Relaxed structures: CaSrHf2O6

In CaSrHf2O6 at 3 GPa, every Hf atom was replaced by Zr or Sn. Each began in the structure of CaSrHf2O6, and the atoms and the lattice relaxed at 3 GPa within its symmetry.

CaSrZr2O6 (P4/mmm), at 3 GPa, relaxed in PBE (VASP):
{"group": "P4/mmm", "cell": {"a": 4.131, "c": 8.26}, "sites": [["Ca", "1c", 0.5, 0.5, 0], ["O", "1a", 0, 0, 0], ["O", "1b", 0, 0, 0.5], ["O", "4i", 0, 0.5, 0.2458], ["Sr", "1d", 0.5, 0.5, 0.5], ["Zr", "2g", 0, 0, 0.2478]]}

CaSrSn2O6 (P4/mmm), at 3 GPa, relaxed in PBE (VASP):
{"group": "P4/mmm", "cell": {"a": 4.062, "c": 8.123}, "sites": [["Ca", "1c", 0.5, 0.5, 0], ["O", "1a", 0, 0, 0], ["O", "1b", 0, 0, 0.5], ["O", "4i", 0, 0.5, 0.2455], ["Sn", "2g", 0, 0, 0.248], ["Sr", "1d", 0.5, 0.5, 0.5]]}
